Relaxed structures: TiMnGaC

Films of TiMnGaC with (10-10) faces were cut to different thicknesses. Each has the bulk's composition, and bare surfaces. Indices refer to the conventional cell of the ordered crystal (P63mc). The in-plane lattice was held at the bulk's, and all atoms relaxed.

TiMnGaC (P63mc), spin-polarized, relaxed in r2SCAN (doubtful):
{"group": "P6_3mc", "cell": {"a": 2.988, "c": 12.819}, "sites": [["C", "2a", 0, 0, 0.4067], ["Ga", "2b", "1/3", "2/3", 0.6709], ["Mn", "2b", "1/3", "2/3", 0.3316], ["Ti", "2b", "1/3", "2/3", 0.0021]]}

The (10-10) surface of TiMnGaC (P63mc), 5.1 Å film, spin-polarized, relaxed in PBEsol:
16
Lattice="2.952 0 0 0 12.5045 0 0 0 17.2619" pbc="T T F"
Ga 0 9.389 5.731
Ti 0 5.665 7.194
C 1.476 1.845 7.262
Mn 0 3.012 7.309
C 1.476 7.047 7.485
Ti 0 0.406 7.637
Ga 1.476 10.453 7.817
Mn 0 8.167 7.983
Mn 1.476 1.914 9.279
Ga 0 4.201 9.445
Ti 1.476 6.659 9.625
C 0 0.795 9.777
C 0 8.097 10
Mn 1.476 9.264 9.953
Ti 1.476 11.917 10.068
Ga 1.476 3.137 11.53

The (10-10) surface of TiMnGaC (P63mc), 7.7 Å film, spin-polarized, relaxed in PBEsol:
24
Lattice="2.952 0 0 0 12.5045 0 0 0 19.8191" pbc="T T F"
Ga 0 9.693 6.46
Mn 0 2.207 6.665
Ti 0 6.773 6.723
C 1.476 1.06 6.97
C 1.476 7.726 7.67
Ti 0 12.354 7.827
Ga 0 4.269 8.021
Mn 0 8.308 8.722
Mn 1.476 2.091 8.755
Ga 1.476 10.281 9.113
Ti 1.476 6.257 9.312
C 0 1.082 9.503
C 0 7.335 10.316
Ti 1.476 0.005 10.507
Ga 1.476 4.029 10.706
Mn 0 2.056 11.097
Mn 1.476 8.343 11.064
Ga 0 10.522 11.798
Ti 0 6.102 11.992
C 1.476 1.473 12.149
C 1.476 7.313 12.849
Ti 0 0.521 13.096
Mn 0 8.46 13.154
Ga 0 3.44 13.359

The (10-10) surface of TiMnGaC (P63mc), 10.2 Å film, spin-polarized, relaxed in PBEsol:
32
Lattice="2.952 0 0 0 12.5045 0 0 0 22.3762" pbc="T T F"
Ga 0 9.733 6.357
Ti 0 6.722 6.651
Mn 0 2.259 6.754
C 1.476 1.135 7.099
C 1.476 7.707 7.557
Ti 0 12.423 7.931
Ga 0 4.277 8.08
Mn 0 8.317 8.593
Mn 1.476 2.095 8.932
Ga 1.476 10.281 8.966
Ti 1.476 6.275 9.237
C 0 1.111 9.669
C 0 7.391 10.192
Ti 1.476 12.424 10.545
Ga 1.476 4.03 10.712
Mn 1.476 8.294 11.03
Mn 0 2.041 11.347
Ga 0 10.282 11.665
Ti 0 6.172 11.831
C 1.476 1.138 12.184
C 1.476 7.364 12.707
Ti 0 0.022 13.139
Ga 0 4.029 13.411
Mn 0 8.347 13.445
Mn 1.476 2.064 13.783
Ga 1.476 10.529 14.296
Ti 1.476 6.171 14.445
C 0 1.455 14.819
C 0 7.387 15.277
Mn 1.476 8.511 15.622
Ti 1.476 0.469 15.725
Ga 1.476 3.481 16.019

The (10-10) surface of TiMnGaC (P63mc), 12.8 Å film, spin-polarized, relaxed in PBEsol:
40
Lattice="2.952 0 0 0 12.5045 0 0 0 24.9333" pbc="T T F"
Ga 0 10.075 6.48
Ti 0 6.338 6.656
Mn 0 2.341 6.777
C 1.476 1.237 7.198
C 1.476 7.496 7.382
Ti 0 0.021 8.022
Ga 0 4.193 8.284
Mn 0 8.236 8.325
Ga 1.476 10.286 8.961
Mn 1.476 2.119 9.061
Ti 1.476 6.284 9.196
C 0 1.152 9.801
C 0 7.469 10.053
Ti 1.476 12.454 10.648
Ga 1.476 4.056 10.775
Mn 1.476 8.328 10.925
Mn 0 2.069 11.505
Ga 0 10.287 11.589
Ti 0 6.228 11.726
C 1.476 1.166 12.338
C 1.476 7.419 12.596
Ti 0 12.48 13.208
Ga 0 4.035 13.344
Mn 0 8.322 13.428
Mn 1.476 2.076 14.008
Ga 1.476 10.308 14.159
Ti 1.476 6.202 14.285
C 0 1.216 14.88
C 0 7.404 15.132
Ti 1.476 0.032 15.737
Mn 1.476 8.371 15.873
Ga 1.476 4.034 15.972
Mn 0 1.984 16.609
Ga 0 10.445 16.649
Ti 0 6.273 16.911
C 1.476 1.243 17.551
C 1.476 7.489 17.735
Mn 0 8.593 18.157
Ti 0 0.086 18.277
Ga 0 3.823 18.454

The (10-10) surface of TiMnGaC (P63mc), 12.8 Å film, spin-polarized, relaxed in r2SCAN (doubtful):
40
Lattice="2.9851 0 0 0 12.8257 0 0 0 24.9333" pbc="T T F"
Mn 0 2.416 6.546
Ti 0 6.296 6.5
Ga 0 10.567 6.544
C 1.493 1.32 7.16
C 1.493 7.43 7.177
Ti 0 0.079 8.004
Mn 0 8.505 8.094
Ga 0 4.269 8.287
Ga 1.493 10.629 8.944
Mn 1.493 2.214 9.041
Ti 1.493 6.393 9.065
C 0 1.124 9.833
C 0 7.592 9.924
Ti 1.493 12.787 10.665
Ga 1.493 4.224 10.797
Mn 1.493 8.556 10.758
Mn 0 2.134 11.57
Ga 0 10.617 11.58
Ti 0 6.381 11.653
C 1.493 1.175 12.418
C 1.493 7.588 12.515
Ti 0 12.794 13.281
Ga 0 4.204 13.353
Mn 0 8.547 13.363
Ga 1.493 10.637 14.137
Mn 1.493 2.143 14.175
Ti 1.493 6.374 14.268
C 0 1.179 15.01
C 0 7.536 15.101
Mn 1.493 8.627 15.892
Ti 1.493 12.806 15.868
Ga 1.493 4.216 15.989
Ga 0 10.682 16.646
Mn 0 2.092 16.839
Ti 0 6.492 16.929
C 1.493 1.017 17.757
C 1.493 7.732 17.773
Ga 0 4.154 18.389
Mn 0 8.829 18.387
Ti 0 12.709 18.433
